Relaxed structures: Ti2HF

In Ti2HF, every Ti atom was replaced by V, Cr, Mn or Zr. Each began in the structure of Ti2HF, and the atoms and the lattice relaxed within its symmetry.

Ti2HF (P-4m2), unstable to distortion according to a learned potential, relaxed in PBEsol (GPAW):
{"group": "P-4m2", "cell": {"a": 2.9, "c": 5.242}, "sites": [["F", "1a", 0, 0, 0], ["H", "1d", 0, 0, 0.5], ["Ti", "2g", 0, 0.5, 0.7057]]}

Zr2HF (P-4m2), unstable to distortion according to a learned potential, relaxed in PBEsol (GPAW):
{"group": "P-4m2", "cell": {"a": 3.237, "c": 5.35}, "sites": [["F", "1a", 0, 0, 0], ["H", "1d", 0, 0, 0.5], ["Zr", "2g", 0, 0.5, 0.7167]]}

V2HF (P-4m2), held on the lattice of Ti2HF, spin-polarized, relaxed in PBE (Quantum ESPRESSO):
{"group": "P-4m2", "cell": {"a": 2.938, "c": 5.329}, "sites": [["F", "1a", 0, 0, 0], ["H", "1d", 0, 0, 0.5], ["V", "2g", 0, 0.5, 0.6741]]}
